Relaxed structures: FeCu2Al4

The amount of Co in FeCu2Al4 was varied, by putting it in place of one Cu atom in cells of 35 and 14 atoms. In each cell the atoms and the lattice relaxed.

FeCu2Al4 (I4/mmm), relaxed in HSE06:
{"group": "I4/mmm", "cell": {"a": 4.042, "c": 11.816}, "sites": [["Al", "8g", 0, 0.5, 0.1106], ["Cu", "4e", 0, 0, 0.2378], ["Fe", "2a", 0, 0, 0]]}

FeCu2Al4 (I4/mmm), relaxed in HSEsol:
{"group": "I4/mmm", "cell": {"a": 4.016, "c": 11.703}, "sites": [["Al", "8g", 0, 0.5, 0.1112], ["Cu", "4e", 0, 0, 0.2377], ["Fe", "2a", 0, 0, 0]]}

Co substituting for Cu in FeCu2Al4 (I4/mmm), 10% Co, relaxed in r2SCAN:
{"group": "I4", "cell": {"a": 9.046, "c": 11.652}, "sites": [["Al", "4b", 0, 0.5, 0.1858], ["Al", "4b", 0, 0.5, 0.414], ["Al", "8c", 0.0954, 0.8075, 0.1848], ["Al", "8c", 0.0984, 0.8023, 0.9173], ["Al", "8c", 0.1005, 0.8, 0.4108], ["Al", "8c", 0.1037, 0.8023, 0.6874], ["Co", "2a", 0, 0, 0.0381], ["Cu", "2a", 0, 0, 0.5597], ["Cu", "8c", 0.0977, 0.2982, 0.5393], ["Cu", "8c", 0.1005, 0.2993, 0.0607], ["Fe", "2a", 0, 0, 0.7995], ["Fe", "8c", 0.102, 0.3023, 0.3004]]}

Co substituting for Cu in FeCu2Al4 (I4/mmm), 10% Co, relaxed in PBEsol:
{"group": "I4", "cell": {"a": 9.026, "c": 11.658}, "sites": [["Al", "4b", 0, 0.5, 0.186], ["Al", "4b", 0, 0.5, 0.4139], ["Al", "8c", 0.0954, 0.8073, 0.1845], ["Al", "8c", 0.0983, 0.8019, 0.9175], ["Al", "8c", 0.1006, 0.7998, 0.4108], ["Al", "8c", 0.1043, 0.8027, 0.6876], ["Co", "2a", 0, 0, 0.038], ["Cu", "2a", 0, 0, 0.5598], ["Cu", "8c", 0.0973, 0.2981, 0.5394], ["Cu", "8c", 0.1007, 0.2997, 0.0607], ["Fe", "2a", 0, 0, 0.7997], ["Fe", "8c", 0.102, 0.302, 0.3003]]}

Co substituting for Cu in FeCu2Al4 (I4/mmm), 10% Co, relaxed in HSE06:
{"group": "I4", "cell": {"a": 9.023, "c": 11.747}, "sites": [["Al", "4b", 0, 0.5, 0.1872], ["Al", "4b", 0, 0.5, 0.4125], ["Al", "8c", 0.0942, 0.809, 0.1866], ["Al", "8c", 0.0977, 0.8029, 0.9169], ["Al", "8c", 0.1005, 0.8006, 0.407], ["Al", "8c", 0.1061, 0.8031, 0.69], ["Co", "2a", 0, 0, 0.037], ["Cu", "2a", 0, 0, 0.5611], ["Cu", "8c", 0.0958, 0.2966, 0.538], ["Cu", "8c", 0.1005, 0.2987, 0.0617], ["Fe", "2a", 0, 0, 0.7996], ["Fe", "8c", 0.1027, 0.3035, 0.3006]]}

Co substituting for Cu in FeCu2Al4 (I4/mmm), 10% Co, relaxed in HSEsol:
{"group": "I4", "cell": {"a": 8.959, "c": 11.652}, "sites": [["Al", "4b", 0, 0.5, 0.1866], ["Al", "4b", 0, 0.5, 0.4131], ["Al", "8c", 0.0944, 0.8086, 0.1864], ["Al", "8c", 0.0976, 0.8031, 0.9172], ["Al", "8c", 0.1005, 0.8004, 0.4078], ["Al", "8c", 0.1056, 0.803, 0.6891], ["Co", "2a", 0, 0, 0.0378], ["Cu", "2a", 0, 0, 0.5609], ["Cu", "8c", 0.0964, 0.297, 0.5377], ["Cu", "8c", 0.1003, 0.2985, 0.062], ["Fe", "2a", 0, 0, 0.7993], ["Fe", "8c", 0.1027, 0.3036, 0.3005]]}

Co substituting for Cu in FeCu2Al4 (I4/mmm), 25% Co, spin-polarized, relaxed in r2SCAN:
14
Lattice="4.0778 4.0778 0 4.0668 -4.0668 0 -2.0389 -2.0389 -5.8324" pbc="T T T"
Fe 2.033 -2.033 -5.79
Al 2.036 -4.096 -4.452
Al -0.029 -2.03 -4.452
Al 4.096 -2.036 -4.452
Al 2.03 0.029 -4.452
Cu 2.033 -2.033 -2.987
Co 2.039 2.039 -3.024
Cu 0 0 -2.832
Cu 4.072 0.005 -2.842
Al 4.123 -2.024 -1.377
Al 6.101 -0.045 -1.377
Al 2.043 0.056 -1.377
Al 4.022 2.034 -1.377
Fe 0 0 -0.038

Co substituting for Cu in FeCu2Al4 (I4/mmm), 25% Co, spin-polarized, relaxed in PBEsol:
14
Lattice="4.0268 4.0268 0 4.0207 -4.0207 0 -2.0134 -2.0134 -5.8149" pbc="T T T"
Fe 2.01 -2.01 -5.768
Al 2.008 -4.053 -4.476
Al -0.032 -2.013 -4.476
Al 4.053 -2.008 -4.476
Al 2.013 0.032 -4.476
Co 2.013 2.013 -3.057
Cu 2.01 -2.01 -3.019
Cu 0 0 -2.783
Cu 4.024 0.003 -2.789
Al 4.082 -2.002 -1.338
Al 6.029 -0.056 -1.338
Al 2.019 0.062 -1.338
Al 3.965 2.008 -1.338
Fe 0 0 -0.034

Co substituting for Cu in FeCu2Al4 (I4/mmm), 25% Co, spin-polarized, relaxed in HSE06:
14
Lattice="4.1075 4.1075 0 4.1062 -4.1062 0 -2.0538 -2.0538 -5.8774" pbc="T T T"
Fe 2.053 -2.053 -5.84
Al 2.059 -4.138 -4.486
Al 4.138 -2.059 -4.486
Al -0.031 -2.048 -4.486
Al 2.048 0.031 -4.486
Cu 2.053 -2.053 -3.006
Co 2.054 2.054 -3.023
Cu 0 0 -2.868
Cu 4.107 0.001 -2.875
Al 4.161 -2.046 -1.388
Al 6.154 -0.053 -1.388
Al 2.06 0.054 -1.388
Al 4.053 2.048 -1.388
Fe 0 0 -0.033

Co substituting for Cu in FeCu2Al4 (I4/mmm), 25% Co, spin-polarized, relaxed in HSEsol:
14
Lattice="4.0759 4.0759 0 4.0724 -4.0724 0 -2.0379 -2.0379 -5.8209" pbc="T T T"
Fe 2.036 -2.036 -5.784
Al 2.042 -4.103 -4.439
Al -0.031 -2.03 -4.439
Al 4.103 -2.042 -4.439
Al 2.03 0.031 -4.439
Cu 2.036 -2.036 -2.982
Co 2.038 2.038 -3.002
Cu 0 0 -2.833
Cu 4.074 0.002 -2.843
Al 4.127 -2.029 -1.378
Al 6.104 -0.051 -1.378
Al 2.044 0.055 -1.378
Al 4.021 2.032 -1.378
Fe 0 0 -0.033
